Relaxed structures: Sb3GaSe4Te2

In a sheet of Sb3GaSe4Te2, a fraction x of the Se atoms was replaced by S. Every composition used one cell of 10 atoms with 4 of these sites, and the atoms and the in-plane lattice relaxed.

A sheet of Sb3GaSe4Te2, relaxed in PBEsol (GPAW):
10
Lattice="4.0044 0 0 0 7.0184 0 0 0 19.8276" pbc="T T F"
Se 2.002 5.954 6.546
Se 0 2.259 6.574
Sb 2.002 1.153 8.066
Sb 0 4.726 8.107
Se 2.002 3.677 9.905
Se 0 6.861 9.97
Ga 2.002 5.806 11.568
Sb 0 2.345 11.698
Te 0 4.801 13.166
Te 2.002 1.004 13.293

A sheet of Sb3GaSe3STe2, relaxed in PBEsol (GPAW):
10
Lattice="3.9742 0 0 0 7.0443 0 0 0 19.7626" pbc="T T F"
Se 0 2.256 6.564
Se 1.987 5.982 6.596
Sb 1.987 1.155 8.051
Sb 0 4.73 8.177
S 1.987 3.776 9.885
Se 0 6.858 9.943
Ga 1.987 5.76 11.466
Sb 0 2.389 11.576
Te 0 4.8 13.1
Te 1.987 1.021 13.15

A sheet of Sb3GaSe2S2Te2, unstable to distortion according to a learned potential, relaxed in PBEsol (GPAW):
10
Lattice="3.9421 0 0 0 7.0767 0 0 0 19.7213" pbc="T T F"
Se 1.971 6.129 6.521
S 0 2.255 6.774
Sb 1.971 1.211 8.078
Sb 0 4.865 8.085
Se 1.971 3.761 9.832
S 0 6.815 9.888
Ga 1.971 5.843 11.389
Sb 0 2.324 11.57
Te 0 4.773 13.021
Te 1.971 0.931 13.145

A sheet of Sb3GaSeS3Te2, relaxed in PBEsol (GPAW):
10
Lattice="3.9194 0 0 0 7.0579 0 0 0 19.68" pbc="T T F"
S 0 2.19 6.637
S 1.96 6.07 6.691
Sb 1.96 1.18 7.957
Sb 0 4.798 8.087
S 1.96 3.803 9.797
Se 0 6.837 9.89
Ga 1.96 5.753 11.383
Sb 0 2.388 11.516
Te 0 4.781 13.044
Te 1.96 1.003 13.096

A sheet of Sb3GaS4Te2, relaxed in PBEsol (GPAW):
10
Lattice="3.8882 0 0 0 7.166 0 0 0 19.5975" pbc="T T F"
S 1.944 6.299 6.736
S 0 2.207 6.773
Sb 1.944 1.225 8.101
Sb 0 4.976 8.076
S 1.944 3.925 9.728
S 0 6.82 9.854
Sb 0 2.391 11.338
Ga 1.944 5.835 11.266
Te 1.944 0.964 12.91
Te 0 4.755 12.908
